CaCu4In2Sn (R-3m)

CaCu4In2Sn was modelled from CaPd4In2Sn (R-3m) by replacing Pd by Cu.

The geometry is from PBEsol (420 eV cutoff) under symmetry constraints. Values from the hybrid HSE06, the machine-learned potential PET-OMat-S and r2SCAN follow a separate relaxation.

Computing times, on virtual CPUs of a shared AMD EPYC server
Method | k-points | One run
PBEsol | 8×8×8 | 65 s on 1 CPU
r2SCAN | 8×8×8 | 78 s on 1 CPU
HSE06 | 7×7×7 | 2.1 min on 8 CPUs
HSE03 | 7×7×7 | 2.2 min on 8 CPUs
PET-OMat-S | n/a | under 1 s on 1 CPU
One run is the wall time to compute the 8-atom cell from scratch, at fixed geometry with those k-points, plus any analysis of its bands, orbitals and charges, which differs between methods.

The cell's proportions changed by 28% as it relaxed. A machine-learned potential finds that this structure, once disturbed, distorts and gains at least 31 meV per atom. HSE06 tends to make a metal's bands too wide and its moments too large, so a GGA is often nearer to measurement. The density of states is a broadened average over interpolated bands, and can be 20% or more from the value at the Fermi level itself.

Formation energy (eV/atom): PBEsol gives −0.045, HSE06 gives −0.082, PET-OMat-S gives −0.049, r2SCAN gives −0.051
Volume per atom (Å³): PBEsol gives 18.91, HSE06 gives 19.92, PET-OMat-S gives 19.79, r2SCAN gives 19.48
Bulk modulus (GPa): PET-OMat-S gives 54, r2SCAN gives 58
Density of states at E_F (states/eV per atom): PBEsol gives 0.39, HSE06 gives 0.34, r2SCAN gives 0.37
Highest phonon at Γ (cm⁻¹): PBEsol gives 215, PET-OMat-S gives 206, r2SCAN gives 213

It has no band gap in PBEsol. It has none in HSE06 or HSE03 either.

At 0 K, PBEsol finds no imaginary vibration at the zone centre, though PET-OMat-S finds a vibration that is very soft or unstable.

Trigonal, R-3m (No. 166, hexagonal axes), with a = 4.386 Å, c = 27.248 Å
Ca 3a (0, 0, 0)
Cu 6c (0, 0, 0.1122), 6c (0, 0, 0.4058)
In 6c (0, 0, 0.2555)
Sn 3b (0, 0, 1/2)